IrSbP (P21/c)

The starting structure is a calculated one from the Alexandria database (agm001048759).

VASP relaxed the cell in r2SCAN, with PBE PAW potentials (P, Sb, Ir), a 450 eV cutoff, Gaussian smearing of 0.02 eV. That geometry also served for the hybrid HSE06 (VASP). A copy was also relaxed with PBEsol (VASP) and the machine-learned potential PET-OMat-S.

Computing times, on virtual CPUs of a shared Intel Xeon server
Method | k-points | One run
r2SCAN (VASP) | 4×4×4 | not given
r2SCAN (GPAW) | 4×4×4 | 9.8 min on 8 CPUs
PBEsol (VASP) | 4×4×4 | not given
TASK (VASP) | 4×4×4 | not given
HSE06 (VASP) | 3×3×3 | not given
PET-OMat-S | n/a | under 1 s on 1 CPU
One run is the wall time to compute the 12-atom cell from scratch, at fixed geometry with those k-points, plus any analysis of its bands, orbitals and charges, which differs between methods. Semilocal runs correct the energies, forces and stresses of HSE06 (VASP) for a coarse k-mesh, and a single run's time leaves them out.

Spin-orbit coupling is left out of the properties listed below, though the crystal holds Ir and Sb. The formation energy's elemental references include orthorhombic P. The HSE06 k-mesh is coarse, which can put its gap about 0.1 eV off.

Property | r2SCAN | HSE06 | PBEsol | PET-OMat-S
Band gap (eV) | 1.08 | 1.44 | 0.94 | n/a
Formation energy (eV/atom) | −0.651 | n/a | −0.606 | −0.565
Volume per atom (Å³) | 18.67 | n/a | 18.40 | 18.97
Bulk modulus (GPa) | n/a | n/a | 169 | 148
Harmonic-mean electron mass (m_e) | 1.417 | n/a | 0.481 | n/a
Harmonic-mean hole mass (m_e) | 0.32 | 0.33 | n/a | n/a

In r2SCAN the gap is indirect; the valence edge is mainly Sb p, Ir p and P p; the conduction edge is mainly Ir d.

At 0 K, PBEsol finds no imaginary vibration at the zone centre.

data_IrSbP
_symmetry_space_group_name_H-M 'P21/c'
_symmetry_Int_Tables_number 14
_cell_length_a 6.246
_cell_length_b 6.193
_cell_length_c 6.267
_cell_angle_alpha 90
_cell_angle_beta 112.41
_cell_angle_gamma 90
loop_
_atom_site_label
_atom_site_fract_x
_atom_site_fract_y
_atom_site_fract_z
P1 0.1489 0.636 0.3253
Sb1 0.3434 0.3767 0.1371
Ir1 0.2062 0.9834 0.2019